Relaxed structures: Pt6ZnAl

In Pt6ZnAl, a fraction x of the Pt atoms was replaced by Pd. Every composition used one cell of 16 atoms with 12 of these sites, and the atoms and the lattice relaxed.

Pd5PtZnAl (P4/mmm), relaxed in PBEsol (VASP):
{"group": "P4/mmm", "cell": {"a": 3.854, "c": 7.697}, "sites": [["Al", "1b", 0, 0, 0.5], ["Pd", "1c", 0.5, 0.5, 0], ["Pd", "4i", 0, 0.5, 0.2513], ["Pt", "1d", 0.5, 0.5, 0.5], ["Zn", "1a", 0, 0, 0]]}

Pd6ZnAl (P4/mmm), relaxed in PBEsol (VASP):
{"group": "P4/mmm", "cell": {"a": 3.855, "c": 7.665}, "sites": [["Al", "1b", 0, 0, 0.5], ["Pd", "1c", 0.5, 0.5, 0], ["Pd", "1d", 0.5, 0.5, 0.5], ["Pd", "4i", 0, 0.5, 0.2521], ["Zn", "1a", 0, 0, 0]]}
